Relaxed structures: Ni3Au2CuSn6

Films of Ni3Au2CuSn6 with (11-20) faces were cut to different thicknesses. Each has the bulk's composition, and bare surfaces. Indices refer to the conventional cell of the ordered crystal (P-31m). On the hexagonal axes of the simpler crystal in which Cu and Au aren't told apart, (11-20) is of the type {10-10}. The in-plane lattice was held at the bulk's, and all atoms relaxed.

The (11-20) surface of Ni3Au2CuSn6 (P-31m), 3.5 Å film, relaxed in r2SCAN:
12
Lattice="5.2375 0 0 0 12.2766 0 0 0 15.4481" pbc="T T F"
Sn 4.512 0 6.219
Sn 3.945 4.006 7.002
Sn 3.945 8.271 7.002
Au 2.619 1.503 7.724
Ni 0 1.923 7.724
Ni 0 6.138 7.724
Cu 2.619 6.138 7.724
Ni 0 10.353 7.724
Au 2.619 10.773 7.724
Sn 1.292 4.006 8.446
Sn 1.292 8.271 8.446
Sn 0.725 0 9.229

The (11-20) surface of Ni3Au2CuSn6 (P-31m), 3.5 Å film, relaxed in PBEsol:
12
Lattice="5.2013 0 0 0 12.2208 0 0 0 15.4481" pbc="T T F"
Sn 4.489 0 6.235
Sn 3.915 3.988 6.992
Sn 3.915 8.232 6.992
Au 2.601 1.497 7.724
Ni 0 1.931 7.724
Ni 0 6.11 7.724
Cu 2.601 6.11 7.724
Ni 0 10.289 7.724
Au 2.601 10.724 7.724
Sn 1.287 3.988 8.456
Sn 1.287 8.232 8.456
Sn 0.713 0 9.213

The (11-20) surface of Ni3Au2CuSn6 (P-31m), 7.0 Å film, relaxed in r2SCAN:
24
Lattice="5.2375 0 0 0 12.2766 0 0 0 18.9716" pbc="T T F"
Sn 4.205 0 6.683
Sn 3.992 4.108 6.788
Sn 3.992 8.168 6.788
Au 2.558 1.989 7.788
Cu 2.6 6.138 7.827
Ni 5.128 6.138 7.768
Au 2.558 10.288 7.788
Ni 5.146 2.066 7.863
Ni 5.146 10.21 7.863
Sn 1.156 4.153 8.718
Sn 1.156 8.124 8.718
Sn 1.084 0 8.871
Sn 4.153 6.138 10.101
Sn 4.081 1.986 10.254
Sn 4.081 10.291 10.254
Cu 2.638 0 11.145
Ni 0.091 4.072 11.109
Ni 0.091 8.204 11.109
Ni 0.11 0 11.204
Au 2.679 4.149 11.184
Au 2.679 8.127 11.184
Sn 1.245 2.03 12.183
Sn 1.245 10.247 12.183
Sn 1.033 6.138 12.289

The (11-20) surface of Ni3Au2CuSn6 (P-31m), 7.0 Å film, relaxed in PBEsol:
24
Lattice="5.2013 0 0 0 12.2208 0 0 0 18.9716" pbc="T T F"
Sn 4.19 0 6.684
Sn 3.983 4.095 6.801
Sn 3.983 8.126 6.801
Au 2.546 1.979 7.758
Ni 5.134 2.057 7.849
Cu 2.584 6.11 7.816
Ni 5.132 6.11 7.764
Au 2.546 10.242 7.758
Ni 5.134 10.164 7.849
Sn 1.172 4.129 8.761
Sn 1.172 8.092 8.761
Sn 1.101 0 8.898
Sn 4.1 6.11 10.073
Sn 4.029 1.981 10.211
Sn 4.029 10.239 10.211
Ni 0.067 4.053 11.123
Ni 0.067 8.167 11.123
Ni 0.07 0 11.208
Cu 2.618 0 11.155
Au 2.655 4.131 11.213
Au 2.655 8.09 11.213
Sn 1.219 2.015 12.171
Sn 1.219 10.205 12.171
Sn 1.011 6.11 12.288

The (11-20) surface of Ni3Au2CuSn6 (P-31m), 10.6 Å film, relaxed in r2SCAN:
36
Lattice="5.2375 0 0 0 12.2766 0 0 0 22.4951" pbc="T T F"
Sn 4.182 0 6.58
Sn 3.994 4.134 6.667
Sn 3.994 8.142 6.667
Au 2.543 2.012 7.703
Au 2.543 10.264 7.703
Ni 5.169 2.062 7.769
Cu 2.568 6.138 7.825
Ni 5.136 6.138 7.767
Ni 5.169 10.214 7.769
Sn 1.125 4.138 8.793
Sn 1.125 8.138 8.793
Sn 1.118 0 8.9
Sn 4.086 1.997 10.093
Sn 4.097 6.138 10.063
Sn 4.086 10.28 10.093
Ni 0 0 11.248
Cu 2.619 0 11.248
Ni 0 4.082 11.248
Au 2.619 4.074 11.248
Ni 0 8.195 11.248
Au 2.619 8.202 11.248
Sn 1.152 1.997 12.402
Sn 1.14 6.138 12.432
Sn 1.152 10.28 12.402
Sn 4.119 0 13.595
Sn 4.113 4.138 13.702
Sn 4.113 8.138 13.702
Ni 0.068 2.062 14.726
Ni 0.101 6.138 14.728
Cu 2.669 6.138 14.67
Ni 0.068 10.214 14.726
Au 2.694 2.012 14.792
Au 2.694 10.264 14.792
Sn 1.244 4.134 15.828
Sn 1.244 8.142 15.828
Sn 1.055 0 15.915

The (11-20) surface of Ni3Au2CuSn6 (P-31m), 10.6 Å film, relaxed in PBEsol:
36
Lattice="5.2013 0 0 0 12.2208 0 0 0 22.4951" pbc="T T F"
Sn 4.181 0 6.604
Sn 3.994 4.118 6.701
Sn 3.994 8.103 6.701
Au 2.539 2 7.685
Au 2.539 10.221 7.685
Ni 5.159 2.052 7.784
Cu 2.561 6.11 7.815
Ni 5.143 6.11 7.779
Ni 5.159 10.168 7.784
Sn 1.151 4.115 8.821
Sn 1.151 8.106 8.821
Sn 1.148 0 8.928
Sn 4.044 1.983 10.087
Sn 4.063 6.11 10.058
Sn 4.044 10.237 10.087
Ni 0 0 11.248
Cu 2.601 0 11.248
Ni 0 4.06 11.248
Au 2.601 4.055 11.248
Ni 0 8.161 11.248
Au 2.601 8.166 11.248
Sn 1.157 1.983 12.408
Sn 1.138 6.11 12.438
Sn 1.157 10.237 12.408
Sn 4.053 0 13.567
Sn 4.05 4.115 13.674
Sn 4.05 8.106 13.674
Ni 0.042 2.052 14.711
Ni 0.059 6.11 14.716
Cu 2.64 6.11 14.68
Ni 0.042 10.168 14.711
Au 2.662 2 14.811
Au 2.662 10.221 14.811
Sn 1.207 4.118 15.794
Sn 1.207 8.103 15.794
Sn 1.02 0 15.891
